Zr3TiV2Ge4 (Amm2)

Zr3TiV2Ge4 was derived from Ti2TaGe2 (P4/mbm) by replacing 75% of the Ti by Zr in an ordered pattern, then replacing Ta by V.

How was it computed?
Structure relaxed by r2SCAN in our DFT code. Also run on that structure: the hybrid HISS+SOC (our DFT code). Relaxed separately: the hybrid HSE06 (our DFT code) and PBEsol (our DFT code).

Computing times, on virtual CPUs of a shared AMD EPYC server
Method | k-points | One run
r2SCAN (our DFT code) | 5×5×9 | 96 s on 1 CPU
r2SCAN (GPAW) | 5×5×9 | not given
PBEsol (our DFT code) | 5×5×9 | 60 s on 1 CPU
r2SCAN+rVV10 (our DFT code) | 5×5×9 | 59 s on 1 CPU
HISS+SOC (our DFT code) | 5×5×9 | 9.5 min on 16 CPUs
HSE06 (our DFT code) | 5×5×9 | 92 s on 8 CPUs
One run is the wall time to compute the 10-atom cell from scratch, at fixed geometry with those k-points, plus any analysis of its bands, orbitals and charges, which differs between methods.

HSE06 tends to make a metal's bands too wide and its moments too large, so a GGA is often nearer to measurement. HISS+SOC tends to make a metal's bands too wide and its moments too large, so a GGA is often nearer to measurement. HISS is a doubly range-separated hybrid on PBE, with exact exchange only at middle range. The density of states is a broadened average over interpolated bands, and can be 20% or more from the value at the Fermi level itself.

Where are the atoms?
The crystal is orthorhombic (Amm2). Its primitive cell in fractional coordinates:
a, b, c = 6.728, 6.728, 3.787 Å; α, β, γ = 90°, 90°, 89.04°
Zr 0.1768 0.671 0
Zr 0.829 0.3232 0
Zr 0.6705 0.8295 0
Ti 0.3284 0.1716 0
Ge 0.3625 0.8767 0.5
Ge 0.6233 0.1375 0.5
Ge 0.1427 0.3573 0.5
Ge 0.8695 0.6305 0.5
V 0.9981 0.0009 0.5
V 0.4991 0.5019 0.5

What does the calculation predict?
Formation energy (eV/atom): r2SCAN gives −0.686, HSE06 gives −0.720, PBEsol gives −0.693
Volume per atom (Å³): r2SCAN gives 17.14, HSE06 gives 16.94, PBEsol gives 16.73
Density of states at E_F (states/eV per atom): r2SCAN gives 0.55, HSE06 gives 0.38, PBEsol gives 0.62, HISS+SOC gives 0.40

It has no band gap in r2SCAN, and the states at the Fermi level are mainly V d and Zr d. It has none in HISS+SOC or HSE06 either.

What is known of its stability?
At 0 K, the machine-learned potential PET-MAD-S 1.6 finds no imaginary vibration in a supercell of 80 atoms.